Relaxed structures: FeNbSe4

A uniaxial stress strained FeNbSe4 along [11-20]. Positive strain is tensile. The atoms and the rest of the lattice relaxed, so that the only stress is the imposed one.

FeNbSe4 (P-6m2), -0.75% uniaxial strain along [11-20], spin-polarized, relaxed in rev-vdW-DF2 (VASP):
{"group": "Amm2", "cell": {"a": 12.248, "b": 3.364, "c": 5.883}, "sites": [["Fe", "2a", 0, 0, 0.3334], ["Nb", "2b", 0.5, 0, 0.6667], ["Se", "4c", 0.1172, 0, 0.6658], ["Se", "4c", 0.3607, 0, 0.3342]]}

FeNbSe4 (P-6m2), +0.75% uniaxial strain along [11-20], spin-polarized, relaxed in rev-vdW-DF2 (VASP):
{"group": "Amm2", "cell": {"a": 12.214, "b": 3.415, "c": 5.857}, "sites": [["Fe", "2a", 0, 0, 0.6669], ["Nb", "2b", 0.5, 0, 0.3332], ["Se", "4c", 0.1169, 0, 0.3326], ["Se", "4c", 0.3609, 0, 0.6673]]}

FeNbSe4 (P-6m2), +1.5% uniaxial strain along [11-20], spin-polarized, relaxed in rev-vdW-DF2 (VASP):
{"group": "Amm2", "cell": {"a": 12.198, "b": 3.44, "c": 5.843}, "sites": [["Fe", "2a", 0, 0, 0.667], ["Nb", "2b", 0.5, 0, 0.3331], ["Se", "4c", 0.1168, 0, 0.3318], ["Se", "4c", 0.3609, 0, 0.6681]]}

FeNbSe4 (P-6m2), +1.5% uniaxial strain along [11-20], other dimensions held, spin-polarized, relaxed in rev-vdW-DF2 (VASP):
{"group": "Amm2", "cell": {"a": 12.23, "b": 3.44, "c": 5.87}, "sites": [["Fe", "2a", 0, 0, 0.667], ["Nb", "2b", 0.5, 0, 0.3331], ["Se", "4c", 0.1164, 0, 0.3323], ["Se", "4c", 0.3615, 0, 0.6677]]}
